Crystal record: Cs2YScTe4 (P-3m1)

Cs2YScTe4 was modelled from Cs2YScS4 (P-3m1) by replacing S by Te.

HSE06: hybrid DFT (VASP), gave the structure
r2SCAN: meta-GGA DFT (VASP), relaxed for itself
SevenNet-l3i5: machine-learned potential, relaxed for itself
rSCAN: meta-GGA DFT (GPAW), at the HSE06 geometry

Computing times, on virtual CPUs of a shared Intel Xeon server
Method | k-points | One run
HSE06 (VASP) | 3×3×1 | not given
r2SCAN (VASP) | 7×7×2 | not given
rSCAN (GPAW) | 7×7×2 | 30 min on 2 CPUs
DD-PBE0 (VASP) | 4×4×1 | not given
SevenNet-l3i5 | n/a | under 1 s on 1 CPU
One run is the wall time to compute the 8-atom cell from scratch, at fixed geometry with those k-points, plus any analysis of its bands, orbitals and charges, which differs between methods. One run of DD-PBE0 (VASP) leaves out the run for its permittivity. Semilocal runs correct the energies, forces and stresses of HSE06 (VASP) for a coarse k-mesh, and a single run's time leaves them out.

Spin-orbit coupling is left out of the properties listed below, though the crystal holds Te. The HSE06 k-mesh is coarse, which can put its gap about 0.1 eV off.

The crystal is trigonal (P-3m1). Its primitive cell in extended XYZ format, in Å:
8
Lattice="4.4424 0 0 -2.2212 3.8472 0 0 0 17.6647" pbc="T T T"
Te 0 2.565 10.382
Te 2.221 1.282 7.283
Te 0 2.565 15.943
Te 2.221 1.282 1.722
Sc 0 0 8.832
Y 0 0 0
Cs 0 2.565 4.493
Cs 2.221 1.282 13.171

Cs has 6 Te at 3.78 to 3.79 Å; Y has 6 Te at 3.09 Å; Sc has 6 Te at 3.00 Å.

At 0 K, PBEsol in the program VASP finds no imaginary vibration at the zone centre.

Property | HSE06 | r2SCAN | SevenNet-l3i5 | rSCAN
Band gap (eV) | 1.87 | 1.42 | n/a | 1.39
Formation energy (eV/atom) | −1.526 | −1.573 | −1.334 | n/a
Volume per atom (Å³) | 37.74 | 38.05 | 38.81 | n/a
Bulk modulus (GPa) | 29 | 30 | 27 | n/a
Harmonic-mean electron mass (m_e) | n/a | 0.659 | n/a | 0.641
Harmonic-mean hole mass (m_e) | n/a | 0.42 | n/a | 0.42
Shear modulus (GPa) | 17 | 18 | 12 | n/a
Debye temperature from elasticity (K) | 183 | 185 | 154 | n/a

In HSE06 the gap is indirect; the valence edge is mainly Te p. PBEsol in the program VASP disagrees on the band gap, giving 0.92 eV.